LaIrZn (P-62m)

The starting structure is a calculated one from the Open Quantum Materials Database.

We optimised the atoms and lattice with plane-wave r2SCAN in VASP, keeping the symmetry. We then ran the hybrid HSE06 (VASP) on the result. For comparison we relaxed it with PBEsol (VASP) and the machine-learned potential PET-OMat-S.

Computing times, on virtual CPUs of a shared Intel Xeon server
Method | k-points | One run
r2SCAN (VASP) | 5×5×8 | 3.1 min on 4 CPUs
PBEsol (VASP) | 5×5×8 | 2.2 min on 2 CPUs
LAK (VASP) | 5×5×8 | 7.5 min on 2 CPUs
MS-B86bl (VASP) | 5×5×8 | 2.2 min on 6 CPUs
HSE06 (VASP) | 6×6×8 | 59 min on 16 CPUs
PET-OMat-S | n/a | under 1 s on 1 CPU
One run is the wall time to compute the 9-atom cell from scratch, at fixed geometry with those k-points, plus any analysis of its bands, orbitals and charges, which differs between methods. HSE06 (VASP) takes its exact exchange from every second k-point along each axis.

HSE06 tends to make a metal's bands too wide and its moments too large, so a GGA is often nearer to measurement. The density of states is a broadened average over interpolated bands, and can be 20% or more from the value at the Fermi level itself.

data_LaIrZn
_symmetry_space_group_name_H-M 'P-62m'
_symmetry_Int_Tables_number 189
_cell_length_a 7.298
_cell_length_b 7.298
_cell_length_c 4.068
_cell_angle_alpha 90
_cell_angle_beta 90
_cell_angle_gamma 120
loop_
_atom_site_label
_atom_site_fract_x
_atom_site_fract_y
_atom_site_fract_z
Zn1 0 0.2305 0.5
La1 0 0.5849 0
Ir1 0 0 0
Ir2 0.3333 0.6667 0.5

Method | Formation energy (eV/atom) | Volume per atom (Å³) | Bulk modulus (GPa) | Density of states within 0.4 eV of E_F (states/eV per atom)
r2SCAN | −0.682 | 20.84 | n/a | 0.47
HSE06 | n/a | n/a | n/a | 0.39
PBEsol | −0.568 | 20.15 | n/a | 0.50
PET-OMat-S | −0.627 | 21.23 | 92 | n/a

It has no band gap in r2SCAN. It has none in HSE06 either.

At 0 K, PET-OMat-S finds no imaginary vibration in a supercell of 18 atoms.